Relaxed structures: HfZr3O8

In HfZr3O8, every Zr atom was replaced by Ti or Sn. Each began in the structure of HfZr3O8, and the atoms and the lattice relaxed within its symmetry.

HfSn3O8 (I-42m), unstable to distortion according to a learned potential, relaxed in PBE (CP2K):
{"group": "I-42m", "cell": {"a": 5.112, "c": 10.98}, "sites": [["Hf", "2b", 0, 0, 0.5], ["O", "8i", 0.2214, 0.2214, 0.3408], ["O", "8i", 0.2441, 0.2441, 0.088], ["Sn", "2a", 0, 0, 0], ["Sn", "4d", 0, 0.5, 0.25]]}

HfTi3O8 (I-42m), held on the lattice of HfZr3O8, relaxed in PBEsol (VASP):
{"group": "I-42m", "cell": {"a": 5.06, "c": 10.33}, "sites": [["Hf", "2b", 0, 0, 0.5], ["O", "8i", 0.2139, 0.2139, 0.3282], ["O", "8i", 0.231, 0.231, 0.0839], ["Ti", "2a", 0, 0, 0], ["Ti", "4d", 0, 0.5, 0.25]]}

HfTi3O8 (I-42m), held on the lattice of HfZr3O8, relaxed in PBE (CP2K):
{"group": "I-42m", "cell": {"a": 5.117, "c": 10.553}, "sites": [["Hf", "2b", 0, 0, 0.5], ["O", "8i", 0.2149, 0.2149, 0.3254], ["O", "8i", 0.2326, 0.2326, 0.0802], ["Ti", "2a", 0, 0, 0], ["Ti", "4d", 0, 0.5, 0.25]]}
